Relaxed structures: GaAs

In GaAs, one As atom in 16 was replaced by C, Sb or Te. All runs used one cell of 32 atoms, in which the atoms and the lattice relaxed.

C substituting for As in GaAs (F-43m), 1 in 16, relaxed in PBEsol (GPAW):
{"group": "I-43m", "cell": {"a": 11.235}, "sites": [["As", "6b", 0, 0, 0.5], ["As", "24g", 0.0021, 0.2446, 0.2446], ["C", "2a", 0, 0, 0], ["Ga", "8c", 0.105, 0.105, 0.105], ["Ga", "24g", 0.1258, 0.3723, 0.3723]]}

Sb substituting for As in GaAs (F-43m), 1 in 16, relaxed in PBEsol (GPAW):
{"group": "I-43m", "cell": {"a": 11.433}, "sites": [["As", "6b", 0, 0, 0.5], ["As", "24g", 0, 0.2519, 0.2519], ["Ga", "8c", 0.1311, 0.1311, 0.1311], ["Ga", "24g", 0.124, 0.124, 0.6249], ["Sb", "2a", 0, 0, 0]]}

Te substituting for As in GaAs (F-43m), 1 in 16, relaxed in PBEsol (GPAW):
{"group": "I-43m", "cell": {"a": 11.477}, "sites": [["As", "6b", 0, 0, 0.5], ["As", "24g", 0.0014, 0.2521, 0.7479], ["Ga", "8c", 0.1359, 0.1359, 0.1359], ["Ga", "24g", 0.124, 0.124, 0.6243], ["Te", "2a", 0, 0, 0]]}
